Sr4CuAuAs2 (P4/mmm)

This crystal was modelled from Sr2AuBi (Fm-3m) by making a 1 + 1 superlattice of Au and Cu (001) planes, then replacing Bi by As.

The geometry is from r2SCAN (VASP, 500 eV cutoff) under symmetry constraints. Single-point runs followed with all-electron LDA (VWN) (FLEUR). Values from PBEsol (GPAW) and the machine-learned potential MACE-MPA-0 follow a separate relaxation.

Computing times, on virtual CPUs of a shared AMD EPYC server
Method | k-points | One run
r2SCAN (VASP) | 4×4×3 | not given
PBEsol (GPAW) | 4×4×3 | 82 s on 2 CPUs
LDA (VWN) (FLEUR) | 4×4×3 | not given
mBJ (VASP) | 4×4×3 | not given
HSE06 (VASP) | 3×3×2 | not given
MACE-MPA-0 | n/a | under 1 s on 1 CPU
One run is the wall time to compute the 8-atom cell from scratch, at fixed geometry with those k-points, plus any analysis of its bands, orbitals and charges, which differs between methods. Semilocal runs correct the energies, forces and stresses of HSE06 (VASP) for a coarse k-mesh, and a single run's time leaves them out.

The crystal is tetragonal (P4/mmm). Its primitive cell in JSON:
{"lattice_angstrom": [[0.0, -5.366, 0.0], [-5.366, 0.0, 0.0], [0.0, 0.0, -7.5614]], "species": ["Sr", "Sr", "Sr", "Sr", "Cu", "Au", "As", "As"], "fractional": [[0.0, 0.5, 0.7506], [0.5, 0.0, 0.2494], [0.5, 0.0, 0.7506], [0.0, 0.5, 0.2494], [0.0, 0.0, 0.0], [0.5, 0.5, 0.5], [0.5, 0.5, 0.0], [0.0, 0.0, 0.5]]}

Property | Method and value
Band gap (eV) | r2SCAN gives 0.35, PBEsol gives 0.10, LDA (VWN) gives 0.13
Formation energy (eV/atom) | r2SCAN gives −0.901, PBEsol gives −0.762, MACE-MPA-0 gives −0.764
Volume per atom (Å³) | r2SCAN gives 27.21, PBEsol gives 26.23, MACE-MPA-0 gives 27.86
Bulk modulus (GPa) | r2SCAN gives 44, PBEsol gives 45, MACE-MPA-0 gives 34
Harmonic-mean electron mass (m_e) | r2SCAN gives 0.159
Harmonic-mean hole mass (m_e) | r2SCAN gives 0.13

In r2SCAN the gap is indirect; the valence edge is mainly As p and Cu s.

At 0 K, PBEsol finds no imaginary vibration at the zone centre.